Relaxed structures: Sn3Ge11Si2

In Sn3Ge11Si2, one Sn atom in 9 (site 1 of 3) was replaced by Al, In or Bi. All runs used one cell of 48 atoms, in which the atoms and the lattice relaxed.

Sn3Ge11Si2 (P3m1), relaxed in PBE0:
{"group": "P3m1", "cell": {"a": 4.09, "c": 27.006}, "sites": [["Ge", "1a", 0, 0, 0.0505], ["Ge", "1a", 0, 0, 0.1982], ["Ge", "1a", 0, 0, 0.4535], ["Ge", "1a", 0, 0, 0.5441], ["Ge", "1a", 0, 0, 0.7954], ["Ge", "1b", "1/3", "2/3", 0.3321], ["Ge", "1b", "1/3", "2/3", 0.4236], ["Ge", "1b", "1/3", "2/3", 0.8253], ["Ge", "1b", "1/3", "2/3", 0.9165], ["Ge", "1c", "2/3", "1/3", 0.1682], ["Ge", "1c", "2/3", "1/3", 0.6788], ["Si", "1a", 0, 0, 0.7065], ["Si", "1c", "2/3", "1/3", 0.0782], ["Sn", "1a", 0, 0, 0.2958], ["Sn", "1a", 0, 0, 0.9527], ["Sn", "1c", "2/3", "1/3", 0.5804]]}

Al substituting for Sn (site 1 of 3) in Sn3Ge11Si2 (P3m1), 1 in 9, relaxed in r2SCAN (doubtful: the k-mesh, or the interpolation on it, may be too coarse):
{"group": "P31m", "cell": {"a": 7.059, "c": 27.031}, "sites": [["Al", "1a", 0, 0, 0.0461], ["Ge", "1a", 0, 0, 0.2039], ["Ge", "1a", 0, 0, 0.4562], ["Ge", "1a", 0, 0, 0.5463], ["Ge", "1a", 0, 0, 0.8036], ["Ge", "1a", 0, 0, 0.9535], ["Ge", "2b", "1/3", "2/3", 0.2029], ["Ge", "2b", "1/3", "2/3", 0.4564], ["Ge", "2b", "1/3", "2/3", 0.5465], ["Ge", "2b", "1/3", "2/3", 0.8036], ["Ge", "2b", "1/3", "2/3", 0.9505], ["Ge", "3c", 0, 0.3153, 0.0822], ["Ge", "3c", 0, 0.3324, 0.1729], ["Ge", "3c", 0, 0.3332, 0.5765], ["Ge", "3c", 0, 0.3332, 0.6673], ["Ge", "3c", 0, 0.6663, 0.3194], ["Ge", "3c", 0, 0.6668, 0.8336], ["Si", "1a", 0, 0, 0.2923], ["Si", "2b", "1/3", "2/3", 0.2916], ["Si", "3c", 0, 0.6693, 0.9235], ["Sn", "1a", 0, 0, 0.7061], ["Sn", "2b", "1/3", "2/3", 0.0485], ["Sn", "2b", "1/3", "2/3", 0.7061], ["Sn", "3c", 0, 0.6663, 0.4179]]}

Al substituting for Sn (site 1 of 3) in Sn3Ge11Si2 (P3m1), 1 in 9, relaxed in PBEsol (doubtful: the k-mesh, or the interpolation on it, may be too coarse):
{"group": "P31m", "cell": {"a": 7.057, "c": 26.986}, "sites": [["Al", "1a", 0, 0, 0.0455], ["Ge", "1a", 0, 0, 0.2037], ["Ge", "1a", 0, 0, 0.4564], ["Ge", "1a", 0, 0, 0.5468], ["Ge", "1a", 0, 0, 0.8041], ["Ge", "1a", 0, 0, 0.953], ["Ge", "2b", "1/3", "2/3", 0.2027], ["Ge", "2b", "1/3", "2/3", 0.4567], ["Ge", "2b", "1/3", "2/3", 0.547], ["Ge", "2b", "1/3", "2/3", 0.804], ["Ge", "2b", "1/3", "2/3", 0.9504], ["Ge", "3c", 0, 0.3147, 0.082], ["Ge", "3c", 0, 0.3324, 0.173], ["Ge", "3c", 0, 0.3331, 0.6673], ["Ge", "3c", 0, 0.3332, 0.576], ["Ge", "3c", 0, 0.6663, 0.319], ["Ge", "3c", 0, 0.6666, 0.8337], ["Si", "1a", 0, 0, 0.2922], ["Si", "2b", "1/3", "2/3", 0.2915], ["Si", "3c", 0, 0.6691, 0.9236], ["Sn", "1a", 0, 0, 0.7067], ["Sn", "2b", "1/3", "2/3", 0.0485], ["Sn", "2b", "1/3", "2/3", 0.7066], ["Sn", "3c", 0, 0.6662, 0.4174]]}

Al substituting for Sn (site 1 of 3) in Sn3Ge11Si2 (P3m1), 1 in 9, relaxed in HSE06:
{"group": "P31m", "cell": {"a": 7.057, "c": 27.015}, "sites": [["Al", "1a", 0, 0, 0.0451], ["Ge", "1a", 0, 0, 0.2047], ["Ge", "1a", 0, 0, 0.4557], ["Ge", "1a", 0, 0, 0.5462], ["Ge", "1a", 0, 0, 0.8025], ["Ge", "1a", 0, 0, 0.9528], ["Ge", "2b", "1/3", "2/3", 0.2038], ["Ge", "2b", "1/3", "2/3", 0.4559], ["Ge", "2b", "1/3", "2/3", 0.5464], ["Ge", "2b", "1/3", "2/3", 0.8026], ["Ge", "2b", "1/3", "2/3", 0.9498], ["Ge", "3c", 0, 0.3332, 0.8328], ["Ge", "3c", 0, 0.3337, 0.3206], ["Ge", "3c", 0, 0.6667, 0.668], ["Ge", "3c", 0, 0.6667, 0.5768], ["Ge", "3c", 0, 0.6675, 0.1734], ["Ge", "3c", 0, 0.6845, 0.0827], ["Si", "1a", 0, 0, 0.2933], ["Si", "2b", "1/3", "2/3", 0.2927], ["Si", "3c", 0, 0.3306, 0.9227], ["Sn", "1a", 0, 0, 0.705], ["Sn", "2b", "1/3", "2/3", 0.0476], ["Sn", "2b", "1/3", "2/3", 0.705], ["Sn", "3c", 0, 0.3336, 0.4188]]}

In substituting for Sn (site 1 of 3) in Sn3Ge11Si2 (P3m1), 1 in 9, spin-polarized, relaxed in r2SCAN (doubtful: the k-mesh, or the interpolation on it, may be too coarse):
{"group": "P31m", "cell": {"a": 7.079, "c": 27.107}, "sites": [["Ge", "1a", 0, 0, 0.2043], ["Ge", "1a", 0, 0, 0.4566], ["Ge", "1a", 0, 0, 0.5464], ["Ge", "1a", 0, 0, 0.8029], ["Ge", "1a", 0, 0, 0.9489], ["Ge", "2b", "1/3", "2/3", 0.205], ["Ge", "2b", "1/3", "2/3", 0.4566], ["Ge", "2b", "1/3", "2/3", 0.5464], ["Ge", "2b", "1/3", "2/3", 0.8021], ["Ge", "2b", "1/3", "2/3", 0.9496], ["Ge", "3c", 0, 0.3294, 0.0844], ["Ge", "3c", 0, 0.3328, 0.6668], ["Ge", "3c", 0, 0.3332, 0.5763], ["Ge", "3c", 0, 0.3348, 0.1748], ["Ge", "3c", 0, 0.6654, 0.832], ["Ge", "3c", 0, 0.6669, 0.3206], ["In", "1a", 0, 0, 0.0452], ["Si", "1a", 0, 0, 0.2929], ["Si", "2b", "1/3", "2/3", 0.2933], ["Si", "3c", 0, 0.6677, 0.9217], ["Sn", "1a", 0, 0, 0.7055], ["Sn", "2b", "1/3", "2/3", 0.0478], ["Sn", "2b", "1/3", "2/3", 0.7049], ["Sn", "3c", 0, 0.6667, 0.4188]]}

In substituting for Sn (site 1 of 3) in Sn3Ge11Si2 (P3m1), 1 in 9, spin-polarized, relaxed in PBEsol (doubtful: the k-mesh, or the interpolation on it, may be too coarse):
{"group": "P31m", "cell": {"a": 7.077, "c": 27.053}, "sites": [["Ge", "1a", 0, 0, 0.0517], ["Ge", "1a", 0, 0, 0.1966], ["Ge", "1a", 0, 0, 0.4532], ["Ge", "1a", 0, 0, 0.5432], ["Ge", "1a", 0, 0, 0.7957], ["Ge", "2b", "1/3", "2/3", 0.0507], ["Ge", "2b", "1/3", "2/3", 0.1976], ["Ge", "2b", "1/3", "2/3", 0.4531], ["Ge", "2b", "1/3", "2/3", 0.5432], ["Ge", "2b", "1/3", "2/3", 0.7951], ["Ge", "3c", 0, 0.3331, 0.6797], ["Ge", "3c", 0, 0.3348, 0.1679], ["Ge", "3c", 0, 0.6654, 0.8251], ["Ge", "3c", 0, 0.6669, 0.4241], ["Ge", "3c", 0, 0.6674, 0.3331], ["Ge", "3c", 0, 0.6717, 0.9157], ["In", "1a", 0, 0, 0.9556], ["Si", "1a", 0, 0, 0.707], ["Si", "2b", "1/3", "2/3", 0.7066], ["Si", "3c", 0, 0.3327, 0.0782], ["Sn", "1a", 0, 0, 0.294], ["Sn", "2b", "1/3", "2/3", 0.2947], ["Sn", "2b", "1/3", "2/3", 0.9524], ["Sn", "3c", 0, 0.3333, 0.5815]]}

In substituting for Sn (site 1 of 3) in Sn3Ge11Si2 (P3m1), 1 in 9, spin-polarized, relaxed in HSE06:
{"group": "P31m", "cell": {"a": 7.087, "c": 27.17}, "sites": [["Ge", "1a", 0, 0, 0.205], ["Ge", "1a", 0, 0, 0.4567], ["Ge", "1a", 0, 0, 0.5467], ["Ge", "1a", 0, 0, 0.8019], ["Ge", "1a", 0, 0, 0.9483], ["Ge", "2b", "1/3", "2/3", 0.2057], ["Ge", "2b", "1/3", "2/3", 0.4567], ["Ge", "2b", "1/3", "2/3", 0.5467], ["Ge", "2b", "1/3", "2/3", 0.8011], ["Ge", "2b", "1/3", "2/3", 0.949], ["Ge", "3c", 0, 0.3292, 0.085], ["Ge", "3c", 0, 0.3328, 0.6668], ["Ge", "3c", 0, 0.3332, 0.5761], ["Ge", "3c", 0, 0.3348, 0.1754], ["Ge", "3c", 0, 0.6653, 0.8313], ["Ge", "3c", 0, 0.6669, 0.3216], ["In", "1a", 0, 0, 0.0442], ["Si", "1a", 0, 0, 0.2937], ["Si", "2b", "1/3", "2/3", 0.2941], ["Si", "3c", 0, 0.6676, 0.9209], ["Sn", "1a", 0, 0, 0.7047], ["Sn", "2b", "1/3", "2/3", 0.0471], ["Sn", "2b", "1/3", "2/3", 0.7041], ["Sn", "3c", 0, 0.6667, 0.4196]]}

Bi substituting for Sn (site 1 of 3) in Sn3Ge11Si2 (P3m1), 1 in 9, relaxed in r2SCAN:
{"group": "P31m", "cell": {"a": 7.141, "c": 27.011}, "sites": [["Bi", "1a", 0, 0, 0.9535], ["Ge", "1a", 0, 0, 0.0568], ["Ge", "1a", 0, 0, 0.1979], ["Ge", "1a", 0, 0, 0.4528], ["Ge", "1a", 0, 0, 0.5432], ["Ge", "1a", 0, 0, 0.7949], ["Ge", "2b", "1/3", "2/3", 0.0522], ["Ge", "2b", "1/3", "2/3", 0.1988], ["Ge", "2b", "1/3", "2/3", 0.4529], ["Ge", "2b", "1/3", "2/3", 0.5434], ["Ge", "2b", "1/3", "2/3", 0.794], ["Ge", "3c", 0, 0.3328, 0.3333], ["Ge", "3c", 0, 0.3333, 0.4247], ["Ge", "3c", 0, 0.3348, 0.8221], ["Ge", "3c", 0, 0.3451, 0.9134], ["Ge", "3c", 0, 0.6649, 0.1697], ["Ge", "3c", 0, 0.667, 0.6789], ["Si", "1a", 0, 0, 0.7057], ["Si", "2b", "1/3", "2/3", 0.7052], ["Si", "3c", 0, 0.6633, 0.0795], ["Sn", "1a", 0, 0, 0.2958], ["Sn", "2b", "1/3", "2/3", 0.2965], ["Sn", "2b", "1/3", "2/3", 0.9539], ["Sn", "3c", 0, 0.667, 0.5802]]}

Bi substituting for Sn (site 1 of 3) in Sn3Ge11Si2 (P3m1), 1 in 9, relaxed in PBEsol:
{"group": "P31m", "cell": {"a": 7.128, "c": 26.946}, "sites": [["Bi", "1a", 0, 0, 0.954], ["Ge", "1a", 0, 0, 0.0573], ["Ge", "1a", 0, 0, 0.1971], ["Ge", "1a", 0, 0, 0.4527], ["Ge", "1a", 0, 0, 0.5432], ["Ge", "1a", 0, 0, 0.795], ["Ge", "2b", "1/3", "2/3", 0.0525], ["Ge", "2b", "1/3", "2/3", 0.1982], ["Ge", "2b", "1/3", "2/3", 0.4527], ["Ge", "2b", "1/3", "2/3", 0.5433], ["Ge", "2b", "1/3", "2/3", 0.7941], ["Ge", "3c", 0, 0.333, 0.6794], ["Ge", "3c", 0, 0.335, 0.1694], ["Ge", "3c", 0, 0.6552, 0.9136], ["Ge", "3c", 0, 0.6656, 0.8221], ["Ge", "3c", 0, 0.6668, 0.4247], ["Ge", "3c", 0, 0.6673, 0.3333], ["Si", "1a", 0, 0, 0.7057], ["Si", "2b", "1/3", "2/3", 0.7051], ["Si", "3c", 0, 0.3367, 0.0792], ["Sn", "1a", 0, 0, 0.2951], ["Sn", "2b", "1/3", "2/3", 0.2959], ["Sn", "2b", "1/3", "2/3", 0.9544], ["Sn", "3c", 0, 0.333, 0.5807]]}
